Relaxed structures: HfZrSe4

Films of HfZrSe4 with (11-20) faces were cut to different thicknesses. Each has the bulk's composition, and bare surfaces. The in-plane lattice was held at the bulk's, and all atoms relaxed.

The (11-20) surface of HfZrSe4 (R-3m), 4.9 Å film, relaxed in r2SCAN (VASP):
12
Lattice="8.452 -0.1164 0 -2.4628 6.3591 0 0 0 15.4743" pbc="T T F"
Se 4.842 1.531 6.278
Se 0.672 1.562 6.26
Se 1.147 4.712 6.278
Se 5.318 4.681 6.26
Hf 2.995 3.121 7.235
Zr -1.231 3.18 7.186
Hf 0 0 8.239
Zr 4.226 -0.058 8.289
Se 6.605 1.474 9.197
Se 2.323 1.559 9.215
Se 3.666 4.683 9.215
Se -0.616 4.769 9.197

The (11-20) surface of HfZrSe4 (R-3m), 4.9 Å film, relaxed in PBEsol (VASP):
12
Lattice="8.2536 0.0067 0 -2.3147 6.1835 0 0 0 15.4743" pbc="T T F"
Se 0.73 1.505 6.243
Se 5.209 4.685 6.243
Se 4.813 1.533 6.254
Se 1.126 4.658 6.254
Zr -1.157 3.092 7.178
Hf 2.969 3.095 7.216
Hf 0 0 8.259
Zr 4.127 0.003 8.296
Se 2.239 1.59 9.231
Se 6.411 1.569 9.22
Se -0.472 4.621 9.22
Se 3.7 4.6 9.231

The (11-20) surface of HfZrSe4 (R-3m), 7.4 Å film, relaxed in r2SCAN (VASP):
18
Lattice="8.452 -0.1164 0 -2.4628 6.3591 0 0 0 17.9487" pbc="T T F"
Se 0.716 1.443 6.305
Se 4.9 1.404 6.311
Se 1.09 4.838 6.311
Se 5.273 4.8 6.305
Hf 2.995 3.121 6.836
Zr -1.231 3.18 6.805
Zr 4.226 -0.058 8.974
Hf 0 0 8.974
Se 6.506 1.643 8.974
Se 2.237 1.735 8.974
Se 3.753 4.508 8.974
Se -0.516 4.6 8.974
Hf 2.995 3.121 11.112
Zr -1.231 3.18 11.144
Se 0.716 1.443 11.644
Se 4.9 1.404 11.638
Se 1.09 4.838 11.638
Se 5.273 4.8 11.644

The (11-20) surface of HfZrSe4 (R-3m), 9.9 Å film, relaxed in r2SCAN (VASP):
24
Lattice="8.452 -0.1164 0 -2.4628 6.3591 0 0 0 20.423" pbc="T T F"
Se 4.851 1.524 5.607
Se 0.668 1.56 5.573
Se 1.138 4.719 5.607
Se 5.321 4.683 5.573
Hf 2.995 3.121 6.537
Zr -1.231 3.18 6.502
Zr 4.226 -0.058 7.628
Hf 0 0 7.563
Se 6.606 1.476 8.519
Se 2.312 1.567 8.518
Se 3.678 4.676 8.518
Se -0.617 4.766 8.519
Se 4.84 1.528 11.904
Se 0.683 1.554 11.905
Se 1.149 4.714 11.904
Se 5.306 4.688 11.905
Zr -1.231 3.18 12.795
Hf 2.995 3.121 12.86
Zr 4.226 -0.058 13.921
Hf 0 0 13.886
Se 6.595 1.481 14.817
Se -0.606 4.761 14.817
Se 2.327 1.561 14.85
Se 3.663 4.681 14.85
